Relaxed structures: BaCa3Se4

Films of BaCa3Se4 with (110) faces were cut to different thicknesses. Each has the bulk's composition, and bare surfaces. Indices refer to the conventional cell of the ordered crystal (P4/mmm). On the cubic axes of the simpler crystal in which Ca and Ba aren't told apart, (110) is of the type {100}. The in-plane lattice was held at the bulk's, and all atoms relaxed.

The (110) surface of BaCa3Se4 (P4/mmm), 6.1 Å film, relaxed in HSE06:
16
Lattice="12.2276 0 0 0 6.1817 0 0 0 16.054" pbc="T T F"
Ba 0 3.091 6.306
Se 0 0 6.489
Se 6.114 0 6.464
Se 3.214 3.091 6.465
Se 9.014 3.091 6.465
Ca 3.136 0 6.71
Ca 9.092 0 6.71
Ca 6.114 3.091 6.688
Ca 3.136 3.091 9.344
Ca 9.092 3.091 9.344
Ca 6.114 0 9.366
Se 3.214 0 9.589
Se 9.014 0 9.589
Se 0 3.091 9.565
Se 6.114 3.091 9.59
Ba 0 0 9.748

The (110) surface of BaCa3Se4 (P4/mmm), 6.1 Å film, relaxed in PBEsol:
16
Lattice="12.0755 0 0 0 6.1081 0 0 0 16.054" pbc="T T F"
Ba 0 3.054 6.301
Se 0 0 6.548
Se 6.038 0 6.486
Se 3.171 3.054 6.48
Se 8.905 3.054 6.48
Ca 3.09 0 6.727
Ca 8.986 0 6.727
Ca 6.038 3.054 6.698
Ca 3.09 3.054 9.327
Ca 8.986 3.054 9.327
Ca 6.038 0 9.356
Se 0 3.054 9.506
Se 3.171 0 9.574
Se 8.905 0 9.574
Se 6.038 3.054 9.568
Ba 0 0 9.753

The (110) surface of BaCa3Se4 (P4/mmm), 6.1 Å film, relaxed in r2SCAN:
16
Lattice="12.2258 0 0 0 6.1818 0 0 0 16.054" pbc="T T F"
Ba 0 3.091 6.285
Se 0 0 6.5
Se 6.113 0 6.472
Se 3.217 3.091 6.472
Se 9.009 3.091 6.472
Ca 3.134 0 6.709
Ca 9.092 0 6.709
Ca 6.113 3.091 6.685
Ca 3.134 3.091 9.345
Ca 9.092 3.091 9.345
Ca 6.113 0 9.369
Se 3.217 0 9.581
Se 9.009 0 9.581
Se 0 3.091 9.554
Se 6.113 3.091 9.582
Ba 0 0 9.769

The (110) surface of BaCa3Se4 (P4/mmm), 9.2 Å film, relaxed in HSE06:
24
Lattice="12.2276 0 0 0 6.1817 0 0 0 19.1079" pbc="T T F"
Se 0 0 6.279
Ba 0 3.091 6.258
Se 6.114 0 6.544
Se 3.209 3.091 6.564
Se 9.018 3.091 6.564
Ca 3.166 0 6.672
Ca 9.062 0 6.672
Ca 6.114 3.091 6.7
Ba 0 0 9.554
Se 3.191 0 9.554
Ca 6.114 0 9.554
Se 9.037 0 9.554
Se 0 3.091 9.554
Ca 3.103 3.091 9.554
Se 6.114 3.091 9.554
Ca 9.124 3.091 9.554
Ca 3.166 0 12.436
Ca 9.062 0 12.436
Ca 6.114 3.091 12.408
Se 3.209 3.091 12.544
Se 9.018 3.091 12.544
Se 6.114 0 12.563
Se 0 0 12.829
Ba 0 3.091 12.85

The (110) surface of BaCa3Se4 (P4/mmm), 9.2 Å film, relaxed in PBEsol:
24
Lattice="12.0755 0 0 0 6.1081 0 0 0 19.1079" pbc="T T F"
Se 0 0 6.333
Ba 0 3.054 6.291
Se 6.038 0 6.584
Se 3.165 3.054 6.603
Se 8.91 3.054 6.603
Ca 3.12 0 6.705
Ca 8.956 0 6.705
Ca 6.038 3.054 6.732
Ba 0 0 9.554
Se 3.153 0 9.554
Ca 6.038 0 9.554
Se 8.923 0 9.554
Se 0 3.054 9.554
Ca 3.06 3.054 9.554
Se 6.038 3.054 9.554
Ca 9.015 3.054 9.554
Ca 3.12 0 12.403
Ca 8.956 0 12.403
Ca 6.038 3.054 12.376
Se 6.038 0 12.524
Se 3.165 3.054 12.504
Se 8.91 3.054 12.504
Se 0 0 12.775
Ba 0 3.054 12.817

The (110) surface of BaCa3Se4 (P4/mmm), 9.2 Å film, relaxed in r2SCAN:
24
Lattice="12.2258 0 0 0 6.1818 0 0 0 19.1079" pbc="T T F"
Ba 0 3.091 6.24
Se 0 0 6.282
Se 6.113 0 6.552
Se 3.212 3.091 6.571
Se 9.014 3.091 6.571
Ca 3.167 0 6.674
Ca 9.059 0 6.674
Ca 6.113 3.091 6.703
Ba 0 0 9.554
Se 3.195 0 9.554
Ca 6.113 0 9.554
Se 9.031 0 9.554
Se 0 3.091 9.554
Ca 3.1 3.091 9.554
Se 6.113 3.091 9.554
Ca 9.126 3.091 9.554
Ca 3.167 0 12.433
Ca 9.059 0 12.433
Ca 6.113 3.091 12.405
Se 3.212 3.091 12.536
Se 9.014 3.091 12.536
Se 6.113 0 12.556
Se 0 0 12.826
Ba 0 3.091 12.868

The (110) surface of BaCa3Se4 (P4/mmm), 12.2 Å film, relaxed in HSE06:
32
Lattice="12.2276 0 0 0 6.1817 0 0 0 22.1619" pbc="T T F"
Se 0 0 6.239
Ba 0 3.091 6.162
Se 6.114 0 6.581
Se 3.216 3.091 6.568
Se 9.012 3.091 6.568
Ca 3.173 0 6.717
Ca 9.055 0 6.717
Ca 6.114 3.091 6.754
Se 0 3.091 9.413
Ba 0 0 9.488
Ca 3.117 3.091 9.53
Ca 9.111 3.091 9.53
Se 3.188 0 9.615
Ca 6.114 0 9.574
Se 9.04 0 9.615
Se 6.114 3.091 9.63
Se 6.114 0 12.532
Se 3.188 3.091 12.546
Se 9.04 3.091 12.546
Ca 3.117 0 12.632
Ca 9.111 0 12.632
Ca 6.114 3.091 12.587
Se 0 0 12.748
Ba 0 3.091 12.674
Ca 6.114 0 15.408
Ca 3.173 3.091 15.445
Ca 9.055 3.091 15.445
Se 3.216 0 15.594
Se 9.012 0 15.594
Se 6.114 3.091 15.58
Se 0 3.091 15.922
Ba 0 0 15.999

The (110) surface of BaCa3Se4 (P4/mmm), 12.2 Å film, relaxed in PBEsol:
32
Lattice="12.0755 0 0 0 6.1081 0 0 0 22.1619" pbc="T T F"
Ba 0 3.054 6.2
Se 0 0 6.327
Se 6.038 0 6.64
Se 3.17 3.054 6.622
Se 8.906 3.054 6.622
Ca 3.124 0 6.773
Ca 8.951 0 6.773
Ca 6.038 3.054 6.803
Se 0 3.054 9.409
Ba 0 0 9.524
Ca 3.074 3.054 9.548
Ca 9.001 3.054 9.548
Se 3.149 0 9.639
Ca 6.038 0 9.596
Se 8.927 0 9.639
Se 6.038 3.054 9.646
Se 6.038 0 12.515
Se 3.149 3.054 12.523
Se 8.927 3.054 12.523
Ca 3.074 0 12.614
Ca 9.001 0 12.614
Ba 0 3.054 12.638
Ca 6.038 3.054 12.566
Se 0 0 12.753
Ca 6.038 0 15.359
Ca 3.124 3.054 15.389
Ca 8.951 3.054 15.389
Se 3.17 0 15.539
Se 8.906 0 15.539
Se 6.038 3.054 15.522
Se 0 3.054 15.834
Ba 0 0 15.962

The (110) surface of BaCa3Se4 (P4/mmm), 12.2 Å film, relaxed in r2SCAN:
32
Lattice="12.2258 0 0 0 6.1818 0 0 0 22.1619" pbc="T T F"
Ba 0 3.091 6.141
Se 0 0 6.243
Se 6.113 0 6.592
Se 3.218 3.091 6.578
Se 9.008 3.091 6.578
Ca 3.174 0 6.72
Ca 9.052 0 6.72
Ca 6.113 3.091 6.758
Se 0 3.091 9.408
Ba 0 0 9.49
Ca 3.115 3.091 9.534
Ca 9.11 3.091 9.534
Se 3.192 0 9.616
Ca 6.113 0 9.58
Se 9.034 0 9.616
Se 6.113 3.091 9.63
Se 6.113 0 12.532
Se 3.192 3.091 12.546
Se 9.034 3.091 12.546
Ca 3.115 0 12.628
Ca 9.11 0 12.628
Ca 6.113 3.091 12.582
Ba 0 3.091 12.672
Se 0 0 12.754
Ca 6.113 0 15.404
Ca 3.174 3.091 15.442
Ca 9.052 3.091 15.442
Se 3.218 0 15.584
Se 9.008 0 15.584
Se 6.113 3.091 15.57
Se 0 3.091 15.919
Ba 0 0 16.021

The (110) surface of BaCa3Se4 (P4/mmm), 15.3 Å film, relaxed in HSE06:
40
Lattice="12.2276 0 0 0 6.1817 0 0 0 25.2158" pbc="T T F"
Ba 0 3.091 6.127
Se 0 0 6.168
Se 6.114 0 6.606
Se 3.216 3.091 6.588
Se 9.011 3.091 6.588
Ca 3.185 0 6.714
Ca 9.042 0 6.714
Ca 6.114 3.091 6.779
Ba 0 0 9.404
Se 0 3.091 9.376
Se 3.191 0 9.617
Ca 6.114 0 9.615
Se 9.036 0 9.617
Ca 3.119 3.091 9.561
Ca 9.109 3.091 9.561
Se 6.114 3.091 9.655
Se 0 0 12.608
Ca 3.134 0 12.608
Se 6.114 0 12.608
Ca 9.093 0 12.608
Ba 0 3.091 12.608
Se 3.188 3.091 12.608
Ca 6.114 3.091 12.608
Se 9.039 3.091 12.608
Se 3.191 0 15.599
Ca 6.114 0 15.601
Se 9.036 0 15.599
Se 6.114 3.091 15.56
Ca 3.119 3.091 15.654
Ca 9.109 3.091 15.654
Ba 0 0 15.812
Se 0 3.091 15.84
Ca 6.114 3.091 18.437
Ca 3.185 0 18.501
Ca 9.042 0 18.501
Se 6.114 0 18.609
Se 3.216 3.091 18.627
Se 9.011 3.091 18.627
Se 0 0 19.048
Ba 0 3.091 19.088

The (110) surface of BaCa3Se4 (P4/mmm), 15.3 Å film, relaxed in PBEsol:
40
Lattice="12.0755 0 0 0 6.1081 0 0 0 25.2158" pbc="T T F"
Ba 0 3.054 6.189
Se 0 0 6.258
Se 6.038 0 6.685
Se 3.169 3.054 6.667
Se 8.906 3.054 6.667
Ca 3.137 0 6.787
Ca 8.938 0 6.787
Ca 6.038 3.054 6.85
Ba 0 0 9.443
Se 0 3.054 9.405
Ca 3.075 3.054 9.603
Ca 9.001 3.054 9.603
Se 3.151 0 9.658
Ca 6.038 0 9.655
Se 8.924 0 9.658
Se 6.038 3.054 9.693
Se 0 0 12.608
Ca 3.091 0 12.608
Se 6.038 0 12.608
Ca 8.985 0 12.608
Ba 0 3.054 12.608
Se 3.149 3.054 12.608
Ca 6.038 3.054 12.608
Se 8.927 3.054 12.608
Se 6.038 3.054 15.523
Se 3.151 0 15.558
Ca 6.038 0 15.56
Se 8.924 0 15.558
Ca 3.075 3.054 15.613
Ca 9.001 3.054 15.613
Ba 0 0 15.773
Se 0 3.054 15.811
Ca 3.137 0 18.429
Ca 8.938 0 18.429
Ca 6.038 3.054 18.366
Se 6.038 0 18.531
Se 3.169 3.054 18.549
Se 8.906 3.054 18.549
Se 0 0 18.958
Ba 0 3.054 19.027

The (110) surface of BaCa3Se4 (P4/mmm), 15.3 Å film, relaxed in r2SCAN:
40
Lattice="12.2258 0 0 0 6.1818 0 0 0 25.2158" pbc="T T F"
Ba 0 3.091 6.106
Se 0 0 6.169
Se 6.113 0 6.618
Se 3.218 3.091 6.599
Se 9.008 3.091 6.599
Ca 3.187 0 6.719
Ca 9.038 0 6.719
Ca 6.113 3.091 6.785
Ba 0 0 9.401
Se 0 3.091 9.372
Se 3.195 0 9.619
Ca 6.113 0 9.622
Se 9.031 0 9.619
Ca 3.118 3.091 9.566
Ca 9.108 3.091 9.566
Se 6.113 3.091 9.658
Se 0 0 12.608
Ca 3.134 0 12.608
Se 6.113 0 12.608
Ca 9.092 0 12.608
Ba 0 3.091 12.608
Se 3.192 3.091 12.608
Ca 6.113 3.091 12.608
Se 9.034 3.091 12.608
Se 3.195 0 15.596
Ca 6.113 0 15.594
Se 9.031 0 15.596
Se 6.113 3.091 15.558
Ca 3.118 3.091 15.65
Ca 9.108 3.091 15.65
Ba 0 0 15.814
Se 0 3.091 15.844
Ca 6.113 3.091 18.431
Ca 3.187 0 18.497
Ca 9.038 0 18.497
Se 6.113 0 18.598
Se 3.218 3.091 18.617
Se 9.008 3.091 18.617
Se 0 0 19.047
Ba 0 3.091 19.11
